Relaxed structures: ScInTe3

Sheets with different numbers of (010) layers were taken from layered ScInTe3, stacked as in the bulk. Indices refer to the conventional cell of the ordered crystal (Cc). Each sheet stands free in vacuum, and its atoms and in-plane lattice relaxed.

ScInTe3 (Cmc21), relaxed in rVV10:
{"group": "Cmc2_1", "cell": {"a": 4.347, "b": 21.799, "c": 7.15}, "sites": [["In", "4a", 0, 0.3824, 0.0796], ["Sc", "4a", 0, 0.1674, 0.0003], ["Te", "4a", 0, 0.0558, 0.7583], ["Te", "4a", 0, 0.2675, 0.2844], ["Te", "4a", 0, 0.3983, 0.6911]]}

A sheet of ScInTe3 (Cmc21), 1 layer, relaxed in r2SCAN+rVV10:
10
Lattice="7.0792 0.0034 0 -0.0021 4.2739 0 0 0 21.4729" pbc="T T F"
Te 1.789 0.001 6.57
Te 4.925 2.139 7.519
In 0.56 2.137 7.907
Sc 3.554 0.002 8.927
Te 2.007 2.138 10.345
Te 5.548 0.003 11.128
Sc 0.014 2.137 12.546
In 4.101 0.002 13.566
Te 1.386 0.001 13.954
Te 5.328 2.14 14.903

A sheet of ScInTe3 (Cmc21), 1 layer, relaxed in rVV10:
10
Lattice="7.1688 0.0035 0 -0.0021 4.3288 0 0 0 21.4729" pbc="T T F"
Te 1.847 0.001 6.524
Te 4.954 2.167 7.476
In 0.554 2.165 7.867
Sc 3.601 0.002 8.927
Te 2.042 2.165 10.356
Te 5.627 0.003 11.117
Sc 0.016 2.164 12.546
In 4.14 0.002 13.606
Te 1.371 0.001 13.996
Te 5.43 2.167 14.949

A sheet of ScInTe3 (Cmc21), 2 layers, relaxed in r2SCAN+rVV10:
20
Lattice="7.0709 0.0034 0 -0.0021 4.279 0 0 0 32.3714" pbc="T T F"
Te 1.783 0.001 6.557
Te 4.915 2.142 7.511
In 0.558 2.14 7.895
Sc 3.545 0.002 8.915
Te 2.004 2.14 10.333
Te 5.532 0.003 11.124
Sc 0.007 2.139 12.526
In 4.109 0.002 13.581
Te 1.386 0.001 13.924
Te 5.339 2.142 14.911
Te 1.803 2.14 17.46
Te 4.921 0.002 18.447
In 0.574 0 18.79
Sc 3.542 2.141 19.845
Te 1.997 0.001 21.248
Te 5.539 2.142 22.038
Sc 0.01 0 23.456
In 4.094 2.141 24.476
Te 1.379 2.14 24.861
Te 5.318 0.003 25.814

A sheet of ScInTe3 (Cmc21), 2 layers, relaxed in rVV10:
20
Lattice="7.1602 0.0034 0 -0.0021 4.3376 0 0 0 32.3714" pbc="T T F"
Te 1.837 0.001 6.531
Te 4.943 2.171 7.485
In 0.551 2.169 7.876
Sc 3.591 0.002 8.932
Te 2.041 2.17 10.364
Te 5.616 0.003 11.122
Sc 0.007 2.169 12.54
In 4.152 0.002 13.627
Te 1.373 0.001 13.975
Te 5.435 2.171 14.972
Te 1.855 2.17 17.399
Te 4.953 0.002 18.396
In 0.572 0 18.744
Sc 3.587 2.171 19.831
Te 2.036 0.001 21.249
Te 5.621 2.172 22.008
Sc 0.011 0 23.439
In 4.132 2.171 24.495
Te 1.363 2.169 24.886
Te 5.417 0.003 25.84
